Crystal record: Ru2MnPt3Ni2 (Cmmm)

Ru2MnPt3Ni2 was modelled from Fe2CoPt3Ni2 (Cmmm; itself made from FePt2Ni by substitution) by replacing Co by Mn, then replacing Fe by Ru.

Structure relaxed by PBEsol in the program VASP. Relaxed separately: the machine-learned potential PET-OMat-S.

Computing times, on virtual CPUs of a shared Intel Xeon server
Method | k-points | One run
PBEsol (VASP) | 7×7×9 | 3.4 min on 4 CPUs
PET-OMat-S | n/a | under 1 s on 1 CPU
One run is the wall time to compute the 8-atom cell from scratch, at fixed geometry with those k-points, plus any analysis of its bands, orbitals and charges, which differs between methods.

The formation energy's elemental references include antiferromagnetic fcc Mn. The density of states is a broadened average over interpolated bands, and can be 20% or more from the value at the Fermi level itself. The spins were started parallel, and another order may lie lower.

The crystal is orthorhombic (Cmmm). Its primitive cell in extended XYZ format, in Å:
8
Lattice="3.7693 -3.8089 0 3.7693 3.8089 0 0 0 3.6551" pbc="T T T"
Ru 5.689 0 0
Ru 1.85 0 0
Mn 0 0 1.828
Ni 1.885 1.904 1.828
Ni 1.885 -1.904 1.828
Pt 3.769 0 1.828
Pt 3.769 -1.958 0
Pt 3.769 1.958 0

At 0 K, PET-OMat-S finds no imaginary vibration in a supercell of 64 atoms. In PBEsol it is unstable against its elements.

Formation energy (eV/atom): PBEsol gives 0.024, PET-OMat-S gives 0.000
Spin moment per atom (μB): PBEsol gives 0.32
Volume per atom (Å³): PBEsol gives 13.12, PET-OMat-S gives 13.63
Bulk modulus (GPa): PET-OMat-S gives 162
Density of states at E_F (states/eV per atom): PBEsol gives 1.50

It has no band gap in PBEsol, and the states at the Fermi level are mainly Ru d, Ni d and Pt d.